Relaxed structures: SnGe5Si2

One point defect at a time was put into SnGe5Si2: Ge vacancy (site 2 of 5); Ge vacancy (site 4 of 5); Si-on-Ge antisite (site 4 of 5). The perfect cell has 32 atoms. Its lattice was held, and the atoms relaxed.

SnGe5Si2 (R3m), relaxed in PBE (Quantum ESPRESSO):
{"group": "R3m", "cell": {"a": 4.095, "c": 40.307}, "sites": [["Ge", "3a", 0, 0, 0.1883], ["Ge", "3a", 0, 0, 0.4393], ["Ge", "3a", 0, 0, 0.5014], ["Ge", "3a", 0, 0, 0.9341], ["Ge", "3a", 0, 0, 0.9958], ["Si", "3a", 0, 0, 0.2486], ["Si", "3a", 0, 0, 0.7538], ["Sn", "3a", 0, 0, 0.6887]]}

A neutral Ge vacancy (site 2 of 5) in SnGe5Si2 (R3m), 32-atom cell, relaxed in PBE (Quantum ESPRESSO):
{"group": "R3m", "cell": {"a": 8.19, "c": 40.307}, "sites": [["Ge", "3a", 0, 0, 0.4344], ["Ge", "3a", 0, 0, 0.4972], ["Ge", "3a", 0, 0, 0.6894], ["Ge", "3a", 0, 0, 0.949], ["Ge", "9b", 0.0005, 0.5003, 0.4975], ["Ge", "9b", 0.0026, 0.5013, 0.0036], ["Ge", "9b", 0.0208, 0.5104, 0.6877], ["Ge", "9b", 0.1669, 0.3339, 0.7688], ["Ge", "9b", 0.1677, 0.3354, 0.2749], ["Si", "3a", 0, 0, 0.2565], ["Si", "3a", 0, 0, 0.7499], ["Si", "9b", 0.0029, 0.5015, 0.7486], ["Si", "9b", 0.17, 0.34, 0.5911], ["Sn", "3a", 0, 0, 0.1914], ["Sn", "9b", 0.1672, 0.3343, 0.5254]]}

A neutral Ge vacancy (site 4 of 5) in SnGe5Si2 (R3m), 32-atom cell, relaxed in PBE (Quantum ESPRESSO):
{"group": "R3m", "cell": {"a": 8.19, "c": 40.307}, "sites": [["Ge", "3a", 0, 0, 0.4406], ["Ge", "3a", 0, 0, 0.503], ["Ge", "3a", 0, 0, 0.9332], ["Ge", "3a", 0, 0, 0.9951], ["Ge", "9b", 0.0028, 0.5014, 0.9938], ["Ge", "9b", 0.0079, 0.504, 0.9311], ["Ge", "9b", 0.1687, 0.3375, 0.7753], ["Ge", "9b", 0.1692, 0.3385, 0.521], ["Ge", "9b", 0.1825, 0.3649, 0.8387], ["Si", "3a", 0, 0, 0.2377], ["Si", "3a", 0, 0, 0.7562], ["Si", "9b", 0.0005, 0.5002, 0.7549], ["Si", "9b", 0.0017, 0.5009, 0.2479], ["Sn", "3a", 0, 0, 0.6892], ["Sn", "9b", 0.1671, 0.3342, 0.0228]]}

A neutral Si-on-Ge antisite (site 4 of 5) in SnGe5Si2 (R3m), 32-atom cell, relaxed in PBE (Quantum ESPRESSO):
{"group": "R3m", "cell": {"a": 8.19, "c": 40.307}, "sites": [["Ge", "3a", 0, 0, 0.4394], ["Ge", "3a", 0, 0, 0.5014], ["Ge", "3a", 0, 0, 0.9341], ["Ge", "3a", 0, 0, 0.9958], ["Ge", "9b", 0, 0.5, 0.1883], ["Ge", "9b", 0.0003, 0.5001, 0.9956], ["Ge", "9b", 0.0006, 0.5003, 0.9338], ["Ge", "9b", 0.1671, 0.3343, 0.7729], ["Ge", "9b", 0.1692, 0.3384, 0.8351], ["Si", "3a", 0, 0, 0.1884], ["Si", "3a", 0, 0, 0.2475], ["Si", "3a", 0, 0, 0.7542], ["Si", "9b", 0.0001, 0.5, 0.2486], ["Si", "9b", 0.1667, 0.3334, 0.0872], ["Sn", "3a", 0, 0, 0.6888], ["Sn", "9b", 0.1667, 0.3335, 0.0221]]}
